Computed properties of Ca2Cl3Br (P3m1)

Ca2Cl3Br was built from Mg2Cl3Br (P3m1; itself made from MgCl2 by substitution) by replacing Mg by Ca.

How was it computed?
Structure relaxed by PBE+D3(BJ) in our DFT code. Also run on that structure: G0W0@PBE (VASP). Relaxed separately: the machine-learned potential PET-MAD-S 1.6+D3(BJ).

The G0W0@PBE gap is rough, as its k-mesh is coarse. The formation energy's elemental references include the Br2 molecule. A review of the runs doubts the band gap from G0W0@PBE (VASP), as the k-points may have missed a band edge, or a crossing of bands.

What does the calculation predict?
Band gap (eV): PBE+D3(BJ) gives 4.96, G0W0@PBE gives 7.76
Formation energy (eV/atom): PBE+D3(BJ) gives −2.486, PET-MAD-S 1.6+D3(BJ) gives −2.718
Volume per atom (Å³): PBE+D3(BJ) gives 28.58, PET-MAD-S 1.6+D3(BJ) gives 28.62
Mean static permittivity: PBE+D3(BJ) gives 5.4

In PBE+D3(BJ) the gap is indirect; the valence edge is mainly Cl p and Br p; the conduction edge is mainly Ca d. GLLB-SC in the program GPAW has no result, as it didn't converge within the allowed steps.

What is known of its stability?
At 0 K, PBE+D3(BJ) finds no imaginary vibration at the zone centre.

Where are the atoms?
data_Ca2Cl3Br
_symmetry_space_group_name_H-M 'P3m1'
_symmetry_Int_Tables_number 156
_cell_length_a 4.112
_cell_length_b 4.112
_cell_length_c 11.712
_cell_angle_alpha 90
_cell_angle_beta 90
_cell_angle_gamma 120
loop_
_atom_site_label
_atom_site_fract_x
_atom_site_fract_y
_atom_site_fract_z
Ca1 0.3333 0.6667 0.0117
Ca2 0.3333 0.6667 0.4961
Cl1 0.6667 0.3333 0.1288
Cl2 0 0 0.3772
Cl3 0.6667 0.3333 0.6138
Br1 0 0 0.8723

Computing times, on virtual CPUs of a shared Intel Xeon (Granite Rapids) server
Method | k-points | One run
PBE+D3(BJ) (our DFT code) | 7×7×2 | 7.3 s on 1 CPU
HSE06@PBE (GPAW) | 4×4×1 | not given
G0W0@PBE (VASP) | 3×3×1 | not given
PET-MAD-S 1.6+D3(BJ) | n/a | under 1 s on 1 CPU
One run is the wall time to compute the 6-atom cell from scratch, at fixed geometry with those k-points, plus any analysis of its bands, orbitals and charges, which differs between methods.